Relaxed structures: InGa3Se4

In InGa3Se4, one Se atom in 16 (site 2 of 4) was replaced by P, Sb or I. All runs used one cell of 32 atoms, in which the atoms and the lattice relaxed.

InGa3Se4 (Pmm2), relaxed in r2SCAN+D3(BJ):
{"group": "Pmm2", "cell": {"a": 3.818, "b": 16.348, "c": 6.635}, "sites": [["Ga", "2g", 0, 0.0745, 0.8376], ["Ga", "2g", 0, 0.424, 0.1531], ["Ga", "2h", 0.5, 0.0743, 0.3372], ["In", "2h", 0.5, 0.4167, 0.6703], ["Se", "2g", 0, 0.143, 0.171], ["Se", "2g", 0, 0.3375, 0.8504], ["Se", "2h", 0.5, 0.1431, 0.6699], ["Se", "2h", 0.5, 0.3524, 0.3104]]}

P substituting for Se (site 2 of 4) in InGa3Se4 (Pmm2), 1 in 16, spin-polarized, relaxed in r2SCAN+D3(BJ):
32
Lattice="7.6536 0 0 -3.8268 -0.0107 -6.6577 0 16.076 0.0251" pbc="T T T"
Ga 0.007 6.818 -5.631
Ga 3.82 6.818 -5.631
Ga -0.063 9.319 -5.588
Ga 3.89 9.319 -5.588
Se 0 2.305 -5.514
Se 3.827 2.305 -5.514
Se -0.006 13.711 -5.479
Se 3.833 13.711 -5.479
Se 1.913 5.635 -4.582
Se -1.913 5.661 -4.578
P -1.913 10.326 -4.601
Se 1.913 10.425 -4.602
Ga -1.913 1.192 -4.406
Ga 1.913 1.188 -4.408
Ga -1.913 14.836 -4.377
Ga 1.913 14.828 -4.381
In 5.74 9.483 -2.275
Se 1.913 2.303 -2.193
Se 5.74 2.304 -2.19
In 1.913 6.703 -2.198
In 5.74 6.73 -2.19
In 1.913 9.424 -2.204
Se 1.913 13.73 -2.162
Se 5.74 13.729 -2.162
Ga 0 1.197 -1.07
Ga 3.827 1.197 -1.07
Se -0.003 5.421 -0.995
Se 3.83 5.421 -0.995
Se -0.003 10.668 -0.989
Se 3.83 10.668 -0.989
Ga 0 14.834 -1.041
Ga 3.826 14.834 -1.041

P substituting for Se (site 2 of 4) in InGa3Se4 (Pmm2), 1 in 16, spin-polarized, relaxed in rVV10:
32
Lattice="7.8323 0 0 -3.9161 -0.01 -6.813 0 16.0774 0.024" pbc="T T T"
Ga 0.004 6.8 -5.747
Ga 3.913 6.8 -5.747
Ga -0.088 9.351 -5.697
Ga 4.004 9.351 -5.697
Se 0 2.36 -5.642
Se 3.916 2.36 -5.642
Se -0.007 13.661 -5.609
Se 3.923 13.661 -5.609
Se -1.958 5.596 -4.68
Se 1.958 5.576 -4.69
P -1.958 10.427 -4.713
Se 1.958 10.473 -4.711
Ga -1.958 1.218 -4.51
Ga 1.958 1.215 -4.513
Ga -1.958 14.814 -4.483
Ga 1.958 14.806 -4.487
In 5.874 9.506 -2.365
In 1.958 6.667 -2.259
In 1.958 9.442 -2.268
Se 1.958 2.357 -2.245
Se 5.874 2.358 -2.243
In 5.874 6.702 -2.246
Se 1.958 13.682 -2.215
Se 5.874 13.682 -2.215
Ga 0 1.224 -1.096
Ga 3.916 1.224 -1.096
Ga 0.001 14.813 -1.068
Ga 3.915 14.813 -1.068
Se -0.003 5.382 -1.013
Se 3.919 5.382 -1.013
Se -0.008 10.688 -1.018
Se 3.924 10.688 -1.018

Sb substituting for Se (site 2 of 4) in InGa3Se4 (Pmm2), 1 in 16, spin-polarized, relaxed in r2SCAN+D3(BJ):
32
Lattice="7.6898 0 0 -3.8449 0.0077 -6.6491 0 16.2977 -0.0181" pbc="T T T"
Ga 0.007 6.87 -5.633
Ga 3.838 6.87 -5.633
Ga -0.03 9.357 -5.581
Ga 3.875 9.357 -5.581
Se 0 2.353 -5.515
Se 3.845 2.353 -5.515
Se 0.004 14.004 -5.54
Se 3.841 14.004 -5.54
Se -1.922 5.702 -4.592
Se 1.922 5.692 -4.586
Se 1.922 10.5 -4.609
Sb -1.922 10.894 -4.6
Ga -1.922 1.242 -4.414
Ga 1.922 1.246 -4.411
Ga -1.922 15.107 -4.433
Ga 1.922 15.109 -4.429
Se 5.767 2.349 -2.197
Se 1.922 2.354 -2.196
In 5.767 6.745 -2.193
In 1.922 6.762 -2.202
In 1.922 9.492 -2.205
In 5.767 9.467 -2.233
Se 1.922 13.985 -2.219
Se 5.767 13.993 -2.217
Ga 0.001 1.243 -1.087
Ga 3.844 1.243 -1.087
Ga 0.001 15.101 -1.11
Ga 3.844 15.101 -1.11
Se 0.008 5.459 -1.008
Se 3.837 5.459 -1.008
Se -0.011 10.736 -0.995
Se 3.855 10.736 -0.995

Sb substituting for Se (site 2 of 4) in InGa3Se4 (Pmm2), 1 in 16, spin-polarized, relaxed in rVV10:
32
Lattice="7.8738 0 0 -3.9369 0.0081 -6.8046 0 16.3057 -0.0193" pbc="T T T"
Ga 0.01 6.846 -5.757
Ga 3.927 6.846 -5.757
Ga -0.034 9.384 -5.697
Ga 3.971 9.384 -5.697
Se 0.003 13.963 -5.668
Se 3.934 13.963 -5.668
Se 0.001 2.408 -5.643
Se 3.936 2.408 -5.643
Se -1.968 5.645 -4.702
Se 1.968 5.627 -4.694
Se 1.968 10.563 -4.718
Sb -1.968 10.963 -4.715
Ga -1.968 1.276 -4.516
Ga 1.968 1.273 -4.512
Ga -1.968 15.1 -4.536
Ga 1.968 15.094 -4.532
In 1.968 6.738 -2.266
In 5.905 6.722 -2.255
In 1.968 9.521 -2.265
In 5.905 9.498 -2.302
Se 1.968 13.938 -2.271
Se 5.905 13.95 -2.271
Se 1.968 2.408 -2.246
Se 5.905 2.403 -2.246
Ga 0.002 1.268 -1.111
Ga 3.935 1.268 -1.111
Ga 0.002 15.083 -1.137
Ga 3.935 15.083 -1.137
Se 0.009 5.421 -1.037
Se 3.928 5.421 -1.037
Se -0.011 10.776 -1.02
Se 3.948 10.776 -1.02

I substituting for Se (site 2 of 4) in InGa3Se4 (Pmm2), 1 in 16, relaxed in r2SCAN+D3(BJ):
32
Lattice="7.6958 0 0 -3.8479 -0.0348 -6.6623 0 16.4213 0.0827" pbc="T T T"
Ga 0.041 6.882 -5.69
Ga 3.807 6.882 -5.69
Ga 0.188 9.348 -5.682
Ga 3.66 9.348 -5.682
Se 0.001 2.329 -5.534
Se 3.847 2.329 -5.534
Se 0.001 14.095 -5.428
Se 3.846 14.095 -5.428
Se -1.924 5.705 -4.74
Se 1.924 5.751 -4.576
Se 1.924 10.602 -4.52
Ga -1.924 1.223 -4.424
Ga 1.924 1.221 -4.424
I -1.924 10.705 -4.306
Ga -1.924 15.213 -4.325
Ga 1.924 15.213 -4.324
In 5.772 6.749 -2.355
Se 5.772 2.347 -2.211
Se 1.924 2.353 -2.214
In 1.924 6.815 -2.184
In 1.924 9.545 -2.113
Se 1.924 14.104 -2.102
Se 5.772 14.112 -2.098
In 5.772 9.38 -1.633
Ga 0.003 1.246 -1.091
Ga 3.845 1.246 -1.091
Se -0.022 5.524 -1.039
Se 3.87 5.524 -1.039
Ga 0.001 15.229 -0.994
Ga 3.847 15.229 -0.994
Se 0.071 10.921 -0.906
Se 3.777 10.921 -0.906

I substituting for Se (site 2 of 4) in InGa3Se4 (Pmm2), 1 in 16, relaxed in rVV10:
32
Lattice="7.8941 0 0 -3.947 -0.0184 -6.823 0 16.3743 0.0445" pbc="T T T"
Ga 0.041 6.815 -5.815
Ga 3.906 6.815 -5.815
Ga 0.12 9.379 -5.766
Ga 3.827 9.379 -5.766
Se 0.002 2.397 -5.663
Se 3.945 2.397 -5.663
Se 0.003 14.018 -5.604
Se 3.944 14.018 -5.604
Se -1.974 5.644 -4.81
Se 1.974 5.62 -4.691
Se 1.974 10.671 -4.657
Ga -1.974 1.268 -4.53
Ga 1.974 1.263 -4.527
I -1.974 10.896 -4.474
Ga -1.974 15.159 -4.474
Ga 1.974 15.151 -4.466
In 5.921 6.663 -2.36
Se 1.974 2.419 -2.263
Se 5.921 2.411 -2.261
In 1.974 6.76 -2.276
In 1.974 9.553 -2.213
Se 1.974 14.002 -2.198
Se 5.921 14.024 -2.196
In 5.921 9.432 -1.909
Ga 0.005 1.279 -1.121
Ga 3.942 1.279 -1.121
Se 0.004 5.428 -1.079
Se 3.943 5.428 -1.079
Ga 0.003 15.159 -1.064
Ga 3.944 15.159 -1.064
Se 0.039 10.904 -0.963
Se 3.908 10.904 -0.963
